YGaN2 (C2/m)

This crystal was built from YScN2 (C2/m; itself made from ScN by substitution) by replacing Sc by Ga.

How was it computed?
VASP relaxed the cell in r2SCAN, with PBE PAW potentials (N, Ga_d, Y_sv), a 520 eV cutoff, Gaussian smearing of 0.02 eV. That geometry also served for the hybrid HSE06 (VASP). A copy was also relaxed with PBEsol (VASP) and the machine-learned potential SevenNet-l3i5+D3(BJ).

Computing times, on virtual CPUs of a shared Intel Xeon server
Method | k-points | One run
r2SCAN (VASP) | 6×6×5 | 4.6 min on 4 CPUs
PBEsol (VASP) | 6×6×5 | 3.6 min on 2 CPUs
HSE06 (VASP) | 3×3×3 | 6.2 min on 16 CPUs
SevenNet-l3i5+D3(BJ) | n/a | under 1 s on 1 CPU
One run is the wall time to compute the 12-atom cell from scratch, at fixed geometry with those k-points, plus any analysis of its bands, orbitals and charges, which differs between methods.

A machine-learned potential finds that this structure, once disturbed, distorts and gains at least 66 meV per atom.

Where are the atoms?
The crystal is monoclinic (C2/m). Its primitive cell in POSCAR format:
YGaN2
1.0
-5.1472 -0.767 2.6404
5.1472 -0.767 2.6404
0 5.4252 0.2613
N Ga Y
6 3 3
Direct
0.7725 0.7725 0.2409
0.2275 0.2275 0.7591
0.38 0.0591 0.2594
0.9409 0.62 0.7406
0.0591 0.38 0.2594
0.62 0.9409 0.7406
0 0 0
0.144 0.856 0.5
0.856 0.144 0.5
0.5 0.5 0.5
0.6733 0.3267 0
0.3267 0.6733 0

Y has 6 N at 2.28 to 2.50 Å.

What does the calculation predict?
Property | r2SCAN | HSE06 | PBEsol | SevenNet-l3i5+D3(BJ)
Band gap (eV) | 2.02 | 2.62 | 1.49 | n/a
Formation energy (eV/atom) | −1.012 | n/a | −0.943 | −0.969
Volume per atom (Å³) | 12.46 | n/a | 12.23 | 12.22
Harmonic-mean electron mass (m_e) | 0.441 | n/a | 0.418 | n/a
Harmonic-mean hole mass (m_e) | 0.59 | n/a | 0.55 | n/a

In r2SCAN the gap is indirect; the valence edge is mainly N p; the conduction edge is mainly Y d.

What is known of its stability?
At 0 K, SevenNet-l3i5+D3(BJ) finds it unstable against strain.